Relaxed structures: Mo2Cu3Ni3

Shear strain was applied to Mo2Cu3Ni3 between [0001] and [11-20]. The strain is the decrease of the right angle between them, in hundredths of a radian. Only the atoms relaxed in the strained cells.

Mo2Cu3Ni3 (P-6m2), +1.2% shear strain between [0001] and [11-20], relaxed in r2SCAN (VASP):
{"group": "C2", "cell": {"a": 5.177, "b": 8.967, "c": 4.185, "beta": 90.69}, "sites": [["Cu", "2a", 0, 0.5047, 0], ["Cu", "4c", 0.2428, 0.7476, 0.9988], ["Mo", "2a", 0, 0, 0], ["Mo", "2b", 0, 0.3333, 0.5], ["Ni", "2b", 0, 0.8359, 0.5], ["Ni", "4c", 0.2462, 0.0821, 0.5004]]}

Mo2Cu3Ni3 (P-6m2), +1.2% shear strain between [0001] and [11-20], relaxed in PBEsol (VASP):
{"group": "C2", "cell": {"a": 5.156, "b": 8.931, "c": 4.164, "beta": 90.69}, "sites": [["Cu", "2a", 0, 0.5045, 0], ["Cu", "4c", 0.2432, 0.7477, 0.9988], ["Mo", "2a", 0, 0, 0], ["Mo", "2b", 0, 0.3333, 0.5], ["Ni", "2b", 0, 0.8359, 0.5], ["Ni", "4c", 0.2462, 0.0821, 0.5005]]}

Mo2Cu3Ni3 (P-6m2), +2.4% shear strain between [0001] and [11-20], relaxed in r2SCAN (VASP):
{"group": "C2", "cell": {"a": 5.178, "b": 8.967, "c": 4.185, "beta": 91.38}, "sites": [["Cu", "2a", 0, 0.5045, 0], ["Cu", "4c", 0.2428, 0.7475, 0.9975], ["Mo", "2a", 0, 0.9999, 0], ["Mo", "2b", 0, 0.3333, 0.5], ["Ni", "2b", 0, 0.8362, 0.5], ["Ni", "4c", 0.2462, 0.0822, 0.5009]]}

Mo2Cu3Ni3 (P-6m2), +2.4% shear strain between [0001] and [11-20], relaxed in PBEsol (VASP):
{"group": "C2", "cell": {"a": 5.156, "b": 8.931, "c": 4.164, "beta": 91.38}, "sites": [["Cu", "2a", 0, 0.5043, 0], ["Cu", "4c", 0.2431, 0.7476, 0.9975], ["Mo", "2a", 0, 0.9999, 0], ["Mo", "2b", 0, 0.3334, 0.5], ["Ni", "2b", 0, 0.8361, 0.5], ["Ni", "4c", 0.2463, 0.0822, 0.501]]}

Mo2Cu3Ni3 (P-6m2), +3.6% shear strain between [0001] and [11-20], relaxed in r2SCAN (VASP):
{"group": "C2", "cell": {"a": 5.178, "b": 8.967, "c": 4.185, "beta": 92.06}, "sites": [["Cu", "2a", 0, 0.5042, 0], ["Cu", "4c", 0.2426, 0.7473, 0.9964], ["Mo", "2a", 0, 0.9999, 0], ["Mo", "2b", 0, 0.3334, 0.5], ["Ni", "2b", 0, 0.8365, 0.5], ["Ni", "4c", 0.2463, 0.0824, 0.5013]]}

Mo2Cu3Ni3 (P-6m2), +3.6% shear strain between [0001] and [11-20], relaxed in PBEsol (VASP):
{"group": "C2", "cell": {"a": 5.157, "b": 8.931, "c": 4.165, "beta": 92.06}, "sites": [["Cu", "2a", 0, 0.504, 0], ["Cu", "4c", 0.243, 0.7474, 0.9962], ["Mo", "2a", 0, 0.9999, 0], ["Mo", "2b", 0, 0.3334, 0.5], ["Ni", "2b", 0, 0.8365, 0.5], ["Ni", "4c", 0.2464, 0.0824, 0.5015]]}
